Orthorhombic In3GaAlSb5 from first principles

The starting structure is that of InSb (F-43m), with 1/5 of the In replaced by Ga and 1/5 of the In replaced by Al in one ordered arrangement.

How was it computed?
HSE06: hybrid DFT, gave the structure
r2SCAN: meta-GGA DFT, relaxed for itself
r2SCAN+SOC: meta-GGA DFT, at the HSE06 geometry

Computing times, on virtual CPUs of a shared AMD EPYC server
Method | k-points | One run
HSE06 | 6×6×6 | 92 s on 12 CPUs
r2SCAN | 6×6×6 | 79 s on 2 CPUs
r2SCAN+SOC | 6×6×6 | 2.3 min on 4 CPUs
HISS | 3×3×3 | 57 s on 2 CPUs
One run is the wall time to compute the 10-atom cell from scratch, at fixed geometry with those k-points, plus any analysis of its bands, orbitals and charges, which differs between methods.

Where are the atoms?
data_In3GaAlSb5
_symmetry_space_group_name_H-M 'Imm2'
_symmetry_Int_Tables_number 44
_cell_length_a 4.516
_cell_length_b 4.516
_cell_length_c 31.96
_cell_angle_alpha 90
_cell_angle_beta 90
_cell_angle_gamma 90
loop_
_atom_site_label
_atom_site_fract_x
_atom_site_fract_y
_atom_site_fract_z
Al1 0 0 0.5988
Ga1 0 0 0.4012
In1 0 0 0.9999
In2 0 0 0.1977
In3 0 0 0.8024
Sb1 0 0.5 0.1449
Sb2 0.5 0 0.25
Sb3 0 0.5 0.3551
Sb4 0.5 0 0.4473
Sb5 0.5 0 0.0527

Al has 4 Sb at 2.70 Å; In has 4 Sb at 2.81 to 2.82 Å; Ga has 4 Sb at 2.70 Å.

What does the calculation predict?
Method | Band gap (eV) | Formation energy (eV/atom) | Volume per atom (Å³) | Harmonic-mean electron mass (m_e)
HSE06 | 0.61 | −0.229 | 32.59 | n/a
r2SCAN | 0.34 | −0.232 | 32.68 | 0.027
r2SCAN+SOC | 0.15 | n/a | n/a | n/a

The machine-learned potential MACE-MPA-0+D3(BJ) disagrees on the formation energy, giving −0.057 eV/atom. The hybrid HISS in a DFT program disagrees on the band gap, giving 0.95 eV.

What is known of its stability?
At 0 K, PBEsol in a DFT program finds no imaginary vibration at the zone centre.